Computed properties of URe3O12 (Im-3m)

URe3O12 was modelled from UO3 (Pm-3m) by replacing 75% of the U by Re in an ordered pattern.

Method
The geometry is from PBEsol (our DFT code, 420 eV cutoff) under symmetry constraints. Single-point runs followed with the hybrid HSE06 (our DFT code).

Computing times, on virtual CPUs of a shared AMD EPYC server
Method | k-points | One run
PBEsol (our DFT code) | 6×6×6 | 31 s on 1 CPU
r2SCAN (VASP) | 6×6×6 | not given
HSE06 (our DFT code) | 6×6×6 | 86 s on 16 CPUs
One run is the wall time to compute the 16-atom cell from scratch, at fixed geometry with those k-points, plus any analysis of its bands, orbitals and charges, which differs between methods.

A machine-learned potential finds that this structure, once disturbed, distorts and gains at least 9 meV per atom. Spin-orbit coupling is left out of the properties listed below, though it is strong in a 5f shell. Spin-orbit coupling splits 5f bands by about 1 eV, so the gaps, masses and densities of states of a method without it are rough. PBEsol: Without a Hubbard U, the 5f levels lie too near the Fermi level, and PBEsol's volumes for magnetic 5f compounds are typically 4 to 5% below the measured ones. HSE06: A partly filled 5f shell can settle in one of several states, which need not be the lowest, nor the same in every cell. HSE06 tends to make a metal's bands too wide and its moments too large, so a GGA is often nearer to measurement. The density of states is a broadened average over interpolated bands, and can be 20% or more from the value at the Fermi level itself.

Properties
Method | Formation energy (eV/atom) | Volume per atom (Å³) | Bulk modulus (GPa) | Density of states within 0.4 eV of E_F (states/eV per atom)
PBEsol | −1.930 | 14.31 | 216 | 0.35
HSE06 | n/a | n/a | n/a | 0.29

It has no band gap in PBEsol, and the states at the Fermi level are mainly Re d and O p. It has none in HSE06 either.

Stability
At 0 K, PBEsol finds it unstable, with imaginary vibration at the zone centre (down to 106i cm⁻¹).

Structure
The crystal is cubic (Im-3m). Its primitive cell in POSCAR format:
URe3O12
1.0
3.8535 3.8535 3.8535
-3.8535 3.8535 -3.8535
-3.8535 -3.8535 3.8535
O Re U
12 3 1
Direct
0.2389 0.2389 0
0.25 0.75 0.5
0.75 0.25 0.5
0.7611 0.7611 0
0 0.75 0.75
0 0.25 0.25
0.5 0.7611 0.2611
0.5 0.2389 0.7389
0.25 0 0.25
0.2389 0.5 0.7389
0.75 0 0.75
0.7611 0.5 0.2611
0 0 0
0 0.5 0.5
0.5 0 0.5
0.5 0.5 0